Crystal record: Si3Ge2Sn (P3m1)

The starting structure is that of Ge (Fd-3m), with 1/2 of the Ge replaced by Si and 1/6 of the Ge replaced by Sn in one ordered arrangement.

The geometry is from PBEsol (GPAW, 550 eV cutoff) under symmetry constraints. Single-point runs followed with the hybrid HSE06 (VASP). Values from the machine-learned potential PET-MAD-S 1.6 follow a separate relaxation.

Computing times, on virtual CPUs of a shared server
Method | k-points | One run
PBEsol (GPAW) | 7×7×1 | 2 min on 2 CPUs
HSE06 (VASP) | 4×4×1 | not given
PET-MAD-S 1.6 | n/a | under 1 s on 1 CPU
One run is the wall time to compute the 12-atom cell from scratch, at fixed geometry with those k-points, plus any analysis of its bands, orbitals and charges, which differs between methods.

Property | Method and value
Band gap (eV) | PBEsol gives 0.00, HSE06 gives 0.25
Formation energy (eV/atom) | PBEsol gives 0.086, PET-MAD-S 1.6 gives 0.083
Volume per atom (Å³) | PBEsol gives 23.16, PET-MAD-S 1.6 gives 23.28
Bulk modulus (GPa) | PET-MAD-S 1.6 gives 69
Highest TO phonon at Γ (cm⁻¹) | PET-MAD-S 1.6 gives 477

It has no band gap in PBEsol. mBJ in the program VASP has no result, as it failed a test of convergence.

At 0 K, local-orbital LDA in the program CP2K finds no imaginary vibration at the zone centre. In PBEsol it is unstable against its elements.

The crystal is trigonal, P3m1 (No. 156), with a = 4.029 Å, c = 19.766 Å. Its sites are Si 1b (1/3, 2/3, 0.1707), 1c (2/3, 1/3, 0.2058), 1c (2/3, 1/3, 0.3251), 1a (0, 0, 0.3605), 1b (1/3, 2/3, 0.6649), 1a (0, 0, 0.8865); Ge 1a (0, 0, 0.0080), 1b (1/3, 2/3, 0.0490), 1a (0, 0, 0.4816), 1c (2/3, 1/3, 0.8482); Sn 1b (1/3, 2/3, 0.5350), 1c (2/3, 1/3, 0.7146).